Crystal record: TaSi5C3Ge3 (Pm)

This crystal was derived from SnSi5C3Ge3 (Pm; itself made from SiC by substitution) by replacing Sn by Hf, then replacing Hf by Ta.

How was it computed?
Structure relaxed by PBEsol in the program VASP. Relaxed separately: the machine-learned potential PET-OMat-S.

Computing times, on virtual CPUs of a shared server
Method | k-points | One run
PBEsol (VASP) | 5×11×4 | 3.6 min on 2 CPUs
r2SCAN (VASP) | 5×11×4 | 3.2 min on 6 CPUs
PET-OMat-S | n/a | under 1 s on 1 CPU
One run is the wall time to compute the 12-atom cell from scratch, at fixed geometry with those k-points, plus any analysis of its bands, orbitals and charges, which differs between methods.

A machine-learned potential finds that this structure, once disturbed, distorts and gains at least 85 meV per atom. The density of states is a broadened average over interpolated bands, and can be 20% or more from the value at the Fermi level itself. The formation energy's elemental references include diamond-cubic C. The k-mesh alone can make changes of about 3% in the density of states, so its trend here is hardly resolved.

Where are the atoms?
The crystal is monoclinic (Pm). Its primitive cell in POSCAR format:
TaSi5C3Ge3
1.0
7.1164 0 -0.6095
0 3.0178 0
-0.7796 0 8.1852
C Si Ge Ta
3 5 3 1
Direct
0.0137 0 0.9629
0.2976 0 0.3692
0.1976 0.5 0.6856
0.0744 0 0.7476
0.5711 0 0.3511
0.2186 0 0.1359
0.1973 0.5 0.4566
0.8549 0.5 0.9838
0.7302 0 0.641
0.4739 0.5 0.0851
0.8725 0.5 0.2956
0.4981 0.5 0.7856

What does the calculation predict?
Property | Method and value
Formation energy (eV/atom) | PBEsol gives 0.269, PET-OMat-S gives 0.308
Volume per atom (Å³) | PBEsol gives 14.53, PET-OMat-S gives 14.95
Density of states within 0.4 eV of E_F (states/eV per atom) | PBEsol gives 0.31

It has no band gap in PBEsol. The tight-binding model GFN1-xTB has no result, as it relaxes the crystal to another structure.

What is known of its stability?
At 0 K, PET-OMat-S finds a vibration that is very soft or unstable. In PBEsol it is unstable against its elements.